Relaxed structures: C

Films of C with (10-11) faces were cut to different thicknesses. Hydrogen caps every broken bond. The in-plane lattice was held at the bulk's, and all atoms relaxed.

The (10-11) surface of C (P63/mmc), 12.5 Å film, hydrogen-capped, relaxed in PBE (GPAW):
32
Lattice="2.509 0 0 -1.2545 4.7077 0 0 0 26.9837" pbc="T T F"
H 0 2.646 6.455
H 0 4.367 6.706
C 0 3.41 7.25
H 0 0.963 7.419
C 1.255 3.29 8.113
C 0 1.108 8.508
C 1.255 1.906 8.87
C 1.255 4.423 9.182
C 0 4.288 10.069
C 1.255 2.113 10.399
C 0 2.908 10.8
C 1.255 0.72 11.115
C 0 0.59 12.002
C 0 3.112 12.327
C 1.255 3.911 12.728
C 0 1.724 13.049
C 1.255 1.593 13.935
C 1.255 4.114 14.256
C 1.255 0.205 14.657
C 1.255 2.728 14.981
C 0 2.598 15.868
C 1.255 0.409 16.184
C 0 1.205 16.585
C 0 3.737 16.915
C 1.255 3.602 17.802
C 0 1.411 18.114
C 1.255 2.21 18.475
C 0 0.027 18.871
H 1.255 2.354 19.564
C 0 4.615 19.734
H 0 3.658 20.278
H 1.255 0.672 20.529

The (10-11) surface of C (P63/mmc), 16.4 Å film, hydrogen-capped, relaxed in PBE (GPAW):
40
Lattice="2.509 0 0 -1.2545 4.7077 0 0 0 30.8441" pbc="T T F"
H 0 2.646 6.454
H 0 4.368 6.705
C 0 3.41 7.249
H 0 0.964 7.419
C 1.255 3.291 8.112
C 0 1.109 8.508
C 1.255 1.907 8.869
C 1.255 4.424 9.181
C 0 4.289 10.068
C 1.255 2.113 10.398
C 0 2.909 10.799
C 1.255 0.72 11.114
C 0 0.59 12.001
C 0 3.113 12.327
C 1.255 3.912 12.727
C 0 1.724 13.047
C 1.255 1.593 13.934
C 1.255 4.115 14.256
C 1.255 0.206 14.658
C 1.255 2.727 14.979
C 0 2.597 15.865
C 1.255 0.41 16.187
C 0 1.209 16.588
C 0 3.73 16.911
C 1.255 3.6 17.797
C 0 1.412 18.117
C 1.255 2.211 18.517
C 0 0.026 18.843
C 0 4.603 19.73
C 1.255 2.415 20.045
C 0 3.211 20.446
C 1.255 1.035 20.776
C 0 0.9 21.663
C 0 3.417 21.975
C 1.255 4.215 22.337
C 0 2.033 22.732
H 1.255 4.36 23.425
C 1.255 1.913 23.596
H 1.255 0.956 24.139
H 1.255 2.677 24.39
